Relaxed structures: CdZnTe2

In CdZnTe2, one Zn atom in 8 (site 2 of 2) was replaced by Al or Sb. All runs used one cell of 32 atoms, in which the atoms and the lattice relaxed.

Al substituting for Zn (site 2 of 2) in CdZnTe2 (P1), 1 in 8, relaxed in r2SCAN:
32
Lattice="-7.4657 -6.6889 -0.0153 -6.0889 2.1906 -7.722 8.8227 -2.2465 -7.7597" pbc="T T T"
Zn 2.72 -0.073 -15.421
Zn -1.371 -4.49 -13.567
Te 1.256 -0.04 -13.214
Cd -5.438 -4.509 -11.651
Cd 1.979 -2.278 -11.657
Te -2.632 -0.043 -11.251
Te -2.633 -4.503 -11.246
Te 4.821 -2.247 -11.244
Cd -1.964 -6.697 -9.591
Cd -9.42 -4.53 -9.637
Cd -1.961 -2.27 -9.648
Te 0.822 -6.713 -9.07
Te -6.646 -4.472 -9.079
Te 0.813 -2.254 -9.073
Zn -6.068 -6.71 -7.752
Zn 1.395 -4.48 -7.707
Zn -6.11 -2.248 -7.696
Te -3.469 -6.694 -7.178
Te -10.914 -4.498 -7.171
Te 4.007 -4.473 -7.188
Te -3.459 -2.244 -7.183
Zn 4.709 -2.245 -5.87
Zn -2.731 -4.5 -5.829
Al -2.748 -0.036 -5.822
Te -0.098 -4.472 -5.505
Te -7.562 -2.261 -5.477
Te -0.103 -0.011 -5.489
Cd -6.808 -4.466 -3.876
Cd 0.649 -2.278 -3.899
Te -3.998 -4.476 -3.505
Cd -3.351 -2.277 -1.861
Te -0.566 -2.217 -1.339

Al substituting for Zn (site 2 of 2) in CdZnTe2 (P1), 1 in 8, relaxed in PBEsol:
32
Lattice="-7.4014 -6.6323 -0.0141 -6.0324 2.169 -7.6407 8.7472 -2.2268 -7.6837" pbc="T T T"
Zn 2.701 -0.076 -15.264
Zn -1.353 -4.454 -13.429
Te 1.251 -0.039 -13.074
Cd -5.388 -4.472 -11.527
Cd 1.966 -2.259 -11.538
Te -2.611 -4.462 -11.127
Te 4.773 -2.228 -11.114
Te -2.609 -0.044 -11.133
Cd -1.947 -6.639 -9.498
Cd -9.34 -4.496 -9.535
Cd -1.942 -2.249 -9.549
Te 0.81 -6.656 -8.982
Te -6.592 -4.436 -8.987
Te 0.804 -2.237 -8.984
Zn -6.011 -6.656 -7.678
Zn 1.384 -4.445 -7.632
Zn -6.054 -2.233 -7.617
Te -3.433 -6.641 -7.11
Te -10.818 -4.447 -7.102
Te 3.975 -4.435 -7.12
Te -3.427 -2.239 -7.117
Zn -2.705 -4.465 -5.772
Zn 4.671 -2.229 -5.811
Al -2.718 -0.037 -5.761
Te -0.094 -4.436 -5.447
Te -7.491 -2.243 -5.414
Te -0.079 -0.012 -5.428
Cd 0.643 -2.261 -3.858
Cd -6.748 -4.43 -3.833
Te -3.966 -4.44 -3.468
Cd -3.322 -2.261 -1.843
Te -0.565 -2.198 -1.328

Sb substituting for Zn (site 2 of 2) in CdZnTe2 (P1), 1 in 8, spin-polarized, relaxed in r2SCAN:
32
Lattice="-7.4705 -6.8072 -0.0141 -6.1235 2.2653 -7.6962 8.8073 -2.2617 -7.6655" pbc="T T T"
Zn -1.444 -4.372 -13.439
Te 1.196 -0.014 -13.038
Cd -5.521 -4.543 -11.535
Cd 2.063 -2.26 -11.491
Te -2.711 -4.55 -11.148
Te -2.668 -0.037 -11.099
Cd -2.072 -6.858 -9.624
Cd -9.548 -4.526 -9.615
Cd -2.004 -2.323 -9.565
Te 0.693 -6.744 -8.961
Te -6.78 -4.599 -8.976
Te 0.763 -2.26 -8.942
Te -6.708 -0.001 -8.91
Zn 1.239 -9 -7.61
Zn -6.023 -6.823 -7.636
Zn 1.34 -4.512 -7.602
Zn -6.236 -2.339 -7.639
Te -11.082 -4.153 -7.254
Te -3.621 -2.662 -7.249
Te -3.426 -6.878 -7.118
Te 3.959 -4.466 -7.083
Sb -2.405 -0.003 -6.558
Zn -2.771 -4.688 -5.771
Zn 4.685 -2.278 -5.759
Te -0.141 -4.545 -5.382
Te -7.622 -2.241 -5.38
Te 0.213 0.006 -5.267
Cd -6.776 -4.418 -3.78
Cd 0.647 -2.378 -3.751
Te -3.954 -0.013 -3.544
Te -3.969 -4.479 -3.439
Cd -3.371 -2.171 -1.861

Sb substituting for Zn (site 2 of 2) in CdZnTe2 (P1), 1 in 8, spin-polarized, relaxed in PBEsol:
32
Lattice="-7.4082 -6.738 -0.0165 -6.0758 2.243 -7.6064 8.7316 -2.2392 -7.5703" pbc="T T T"
Zn -1.437 -4.316 -13.265
Te 1.175 -0.012 -12.868
Cd -5.479 -4.493 -11.39
Cd 2.055 -2.234 -11.354
Te -2.7 -4.482 -10.996
Te -2.656 -0.037 -10.966
Cd -2.052 -6.796 -9.543
Cd -9.478 -4.501 -9.47
Cd -1.988 -2.275 -9.419
Te 0.679 -6.681 -8.855
Te -6.732 -4.551 -8.862
Te 0.76 -2.235 -8.837
Te -6.674 0.002 -8.808
Zn 1.211 -8.915 -7.517
Zn -5.97 -6.752 -7.546
Zn 1.329 -4.47 -7.514
Zn -6.204 -2.305 -7.547
Te -3.389 -6.811 -7.058
Te -11.011 -4.112 -7.148
Te -3.61 -2.632 -7.146
Te 3.93 -4.421 -7.018
Sb -2.37 -0.003 -6.505
Zn -2.746 -4.653 -5.698
Zn 4.643 -2.255 -5.695
Te -0.14 -4.5 -5.316
Te -7.563 -2.217 -5.302
Te 0.223 0.002 -5.193
Cd -6.711 -4.376 -3.733
Cd 0.642 -2.359 -3.701
Te -3.895 -0.011 -3.582
Te -3.936 -4.453 -3.385
Cd -3.348 -2.14 -1.873
